Relaxed structures: CoPd2Ni3

Films of CoPd2Ni3 with (010) faces were cut to different thicknesses. Each has the bulk's composition, and bare surfaces. Indices refer to the conventional cell of the ordered crystal (Amm2). On the tetragonal axes of the simpler crystal in which Co and Ni aren't told apart, (010) is of the type {110}. The in-plane lattice was held at the bulk's, and all atoms relaxed.

The (010) surface of CoPd2Ni3 (Amm2), 3.7 Å film, spin-polarized, relaxed in PBE (VASP):
12
Lattice="10.663 0 0 0 3.752 0 0 0 14.8738" pbc="T T F"
Pd 1.856 0 6.397
Pd 7.019 1.876 6.446
Ni 8.881 0 6.534
Ni 10.645 1.876 6.514
Ni 3.661 1.876 6.729
Co 5.259 0 6.813
Co 10.59 0 8.06
Ni 8.992 1.876 8.144
Ni 3.55 0 8.339
Pd 1.688 1.876 8.427
Ni 5.313 1.876 8.359
Pd 7.187 0 8.476

The (010) surface of CoPd2Ni3 (Amm2), 5.6 Å film, spin-polarized, relaxed in PBE (VASP):
18
Lattice="10.663 0 0 0 3.752 0 0 0 16.7476" pbc="T T F"
Pd 1.789 0 6.397
Pd 7.073 1.876 6.391
Co 5.182 0 6.634
Ni 3.703 1.876 6.629
Ni 8.997 0 6.678
Ni 10.566 1.876 6.675
Ni 3.599 0 8.374
Pd 7.079 0 8.374
Co 10.644 0 8.374
Pd 1.8 1.876 8.374
Ni 5.326 1.876 8.374
Ni 8.894 1.876 8.374
Co 5.182 0 10.113
Ni 8.997 0 10.069
Ni 3.703 1.876 10.119
Ni 10.566 1.876 10.072
Pd 1.789 0 10.351
Pd 7.073 1.876 10.356

The (010) surface of CoPd2Ni3 (Amm2), 7.5 Å film, spin-polarized, relaxed in PBE (VASP):
24
Lattice="10.663 0 0 0 3.752 0 0 0 18.6214" pbc="T T F"
Pd 1.834 0 6.405
Pd 7.031 1.876 6.4
Ni 8.962 0 6.63
Ni 3.722 1.876 6.641
Ni 10.58 1.876 6.628
Co 5.167 0 6.657
Pd 7.074 0 8.343
Co 10.608 0 8.29
Pd 1.8 1.876 8.343
Ni 8.941 1.876 8.346
Ni 5.269 1.876 8.437
Ni 3.652 0 8.454
Ni 8.983 0 10.167
Ni 10.601 1.876 10.184
Pd 1.742 0 10.279
Co 5.277 0 10.331
Ni 3.61 1.876 10.276
Pd 7.131 1.876 10.279
Ni 3.631 0 11.992
Co 10.499 0 11.964
Ni 5.248 1.876 11.993
Ni 9.053 1.876 11.98
Pd 7.166 0 12.216
Pd 1.7 1.876 12.222
